Relaxed structures: CaPdPtGe2

In CaPdPtGe2, every Ca atom was replaced by Mg, Cd or La. Each began in the structure of CaPdPtGe2, and the atoms and the lattice relaxed within its symmetry.

CaPdPtGe2 (I-4m2), relaxed in r2SCAN (our DFT code):
{"group": "I-4m2", "cell": {"a": 4.3, "c": 10.156}, "sites": [["Ca", "2a", 0, 0, 0], ["Ge", "4e", 0, 0, 0.3761], ["Pd", "2c", 0, 0.5, 0.25], ["Pt", "2d", 0, 0.5, 0.75]]}

CaPdPtGe2 (I-4m2), relaxed in AM05 (VASP):
{"group": "I-4m2", "cell": {"a": 4.254, "c": 10.167}, "sites": [["Ca", "2a", 0, 0, 0], ["Ge", "4e", 0, 0, 0.3772], ["Pd", "2c", 0, 0.5, 0.25], ["Pt", "2d", 0, 0.5, 0.75]]}

CaPdPtGe2 (I-4m2), relaxed in r2SCAN+SOC (our DFT code):
{"group": "I-4m2", "cell": {"a": 4.295, "c": 10.167}, "sites": [["Ca", "2a", 0, 0, 0], ["Ge", "4e", 0, 0, 0.3762], ["Pd", "2c", 0, 0.5, 0.25], ["Pt", "2d", 0, 0.5, 0.75]]}

CaPdPtGe2 (I-4m2), relaxed in HSE12 (our DFT code):
{"group": "I-4m2", "cell": {"a": 4.343, "c": 9.971}, "sites": [["Ca", "2a", 0, 0, 0], ["Ge", "4e", 0, 0, 0.3739], ["Pd", "2c", 0, 0.5, 0.25], ["Pt", "2d", 0, 0.5, 0.75]]}

MgPdPtGe2 (I-4m2), unstable to distortion according to a learned potential, relaxed in PBEsol (our DFT code):
{"group": "I-4m2", "cell": {"a": 4.319, "c": 9.555}, "sites": [["Ge", "4e", 0, 0, 0.3756], ["Mg", "2a", 0, 0, 0], ["Pd", "2c", 0, 0.5, 0.25], ["Pt", "2d", 0, 0.5, 0.75]]}

MgPdPtGe2 (I-4m2), unstable to distortion according to a learned potential, relaxed in r2SCAN+SOC (our DFT code):
{"group": "I-4m2", "cell": {"a": 4.293, "c": 9.724}, "sites": [["Ge", "4e", 0, 0, 0.3777], ["Mg", "2a", 0, 0, 0], ["Pd", "2c", 0, 0.5, 0.25], ["Pt", "2d", 0, 0.5, 0.75]]}

MgPdPtGe2 (I-4m2), unstable to distortion according to a learned potential, relaxed in HSE12 (our DFT code):
{"group": "I-4m2", "cell": {"a": 4.367, "c": 9.415}, "sites": [["Ge", "4e", 0, 0, 0.3738], ["Mg", "2a", 0, 0, 0], ["Pd", "2c", 0, 0.5, 0.25], ["Pt", "2d", 0, 0.5, 0.75]]}

MgPdPtGe2 (I-4m2), unstable to distortion according to a learned potential, relaxed in HSE06 (our DFT code):
{"group": "I-4m2", "cell": {"a": 4.369, "c": 9.443}, "sites": [["Ge", "4e", 0, 0, 0.3739], ["Mg", "2a", 0, 0, 0], ["Pd", "2c", 0, 0.5, 0.25], ["Pt", "2d", 0, 0.5, 0.75]]}

CdPdPtGe2 (I-4m2), unstable to distortion according to a learned potential, relaxed in PBEsol (our DFT code):
{"group": "I-4m2", "cell": {"a": 4.424, "c": 9.237}, "sites": [["Cd", "2a", 0, 0, 0], ["Ge", "4e", 0, 0, 0.3705], ["Pd", "2c", 0, 0.5, 0.25], ["Pt", "2d", 0, 0.5, 0.75]]}

CdPdPtGe2 (I-4m2), unstable to distortion according to a learned potential, relaxed in r2SCAN+SOC (our DFT code):
{"group": "I-4m2", "cell": {"a": 4.446, "c": 9.295}, "sites": [["Cd", "2a", 0, 0, 0], ["Ge", "4e", 0, 0, 0.3705], ["Pd", "2c", 0, 0.5, 0.25], ["Pt", "2d", 0, 0.5, 0.75]]}

CdPdPtGe2 (I-4m2), unstable to distortion according to a learned potential, relaxed in HSE12 (our DFT code):
{"group": "I-4m2", "cell": {"a": 4.449, "c": 9.222}, "sites": [["Cd", "2a", 0, 0, 0], ["Ge", "4e", 0, 0, 0.3701], ["Pd", "2c", 0, 0.5, 0.25], ["Pt", "2d", 0, 0.5, 0.75]]}

CdPdPtGe2 (I-4m2), unstable to distortion according to a learned potential, relaxed in HSE06 (our DFT code):
{"group": "I-4m2", "cell": {"a": 4.454, "c": 9.248}, "sites": [["Cd", "2a", 0, 0, 0], ["Ge", "4e", 0, 0, 0.3702], ["Pd", "2c", 0, 0.5, 0.25], ["Pt", "2d", 0, 0.5, 0.75]]}

LaPdPtGe2 (I-4m2), unstable to distortion according to a learned potential, relaxed in PBEsol (our DFT code):
{"group": "I-4m2", "cell": {"a": 4.344, "c": 10.097}, "sites": [["Ge", "4e", 0, 0, 0.3754], ["La", "2a", 0, 0, 0], ["Pd", "2c", 0, 0.5, 0.25], ["Pt", "2d", 0, 0.5, 0.75]]}

LaPdPtGe2 (I-4m2), unstable to distortion according to a learned potential, relaxed in AM05 (VASP):
{"group": "I-4m2", "cell": {"a": 4.335, "c": 10.093}, "sites": [["Ge", "4e", 0, 0, 0.3757], ["La", "2a", 0, 0, 0], ["Pd", "2c", 0, 0.5, 0.25], ["Pt", "2d", 0, 0.5, 0.75]]}

LaPdPtGe2 (I-4m2), unstable to distortion according to a learned potential, relaxed in r2SCAN+SOC (our DFT code):
{"group": "I-4m2", "cell": {"a": 4.388, "c": 10.137}, "sites": [["Ge", "4e", 0, 0, 0.3744], ["La", "2a", 0, 0, 0], ["Pd", "2c", 0, 0.5, 0.25], ["Pt", "2d", 0, 0.5, 0.75]]}

LaPdPtGe2 (I-4m2), unstable to distortion according to a learned potential, relaxed in HSE12 (our DFT code):
{"group": "I-4m2", "cell": {"a": 4.386, "c": 10.057}, "sites": [["Ge", "4e", 0, 0, 0.3747], ["La", "2a", 0, 0, 0], ["Pd", "2c", 0, 0.5, 0.25], ["Pt", "2d", 0, 0.5, 0.75]]}

LaPdPtGe2 (I-4m2), unstable to distortion according to a learned potential, relaxed in HSE06 (our DFT code):
{"group": "I-4m2", "cell": {"a": 4.385, "c": 10.09}, "sites": [["Ge", "4e", 0, 0, 0.3747], ["La", "2a", 0, 0, 0], ["Pd", "2c", 0, 0.5, 0.25], ["Pt", "2d", 0, 0.5, 0.75]]}

LaPdPtGe2 (I-4m2), held on the lattice of CaPdPtGe2, relaxed in r2SCAN (our DFT code):
{"group": "I-4m2", "cell": {"a": 4.301, "c": 10.154}, "sites": [["Ge", "4e", 0, 0, 0.3772], ["La", "2a", 0, 0, 0], ["Pd", "2c", 0, 0.5, 0.25], ["Pt", "2d", 0, 0.5, 0.75]]}

LaPdPtGe2 (I-4m2), held on the lattice of CaPdPtGe2, relaxed in PBEsol (our DFT code):
{"group": "I-4m2", "cell": {"a": 4.263, "c": 10.153}, "sites": [["Ge", "4e", 0, 0, 0.3782], ["La", "2a", 0, 0, 0], ["Pd", "2c", 0, 0.5, 0.25], ["Pt", "2d", 0, 0.5, 0.75]]}

LaPdPtGe2 (I-4m2), held on the lattice of CaPdPtGe2, relaxed in r2SCAN+SOC (our DFT code):
{"group": "I-4m2", "cell": {"a": 4.295, "c": 10.167}, "sites": [["Ge", "4e", 0, 0, 0.3773], ["La", "2a", 0, 0, 0], ["Pd", "2c", 0, 0.5, 0.25], ["Pt", "2d", 0, 0.5, 0.75]]}

LaPdPtGe2 (I-4m2), held on the lattice of CaPdPtGe2, relaxed in HSE12 (our DFT code):
{"group": "I-4m2", "cell": {"a": 4.343, "c": 9.97}, "sites": [["Ge", "4e", 0, 0, 0.3757], ["La", "2a", 0, 0, 0], ["Pd", "2c", 0, 0.5, 0.25], ["Pt", "2d", 0, 0.5, 0.75]]}

LaPdPtGe2 (I-4m2), held on the lattice of CaPdPtGe2, relaxed in HSE06 (our DFT code):
{"group": "I-4m2", "cell": {"a": 4.345, "c": 9.998}, "sites": [["Ge", "4e", 0, 0, 0.3757], ["La", "2a", 0, 0, 0], ["Pd", "2c", 0, 0.5, 0.25], ["Pt", "2d", 0, 0.5, 0.75]]}
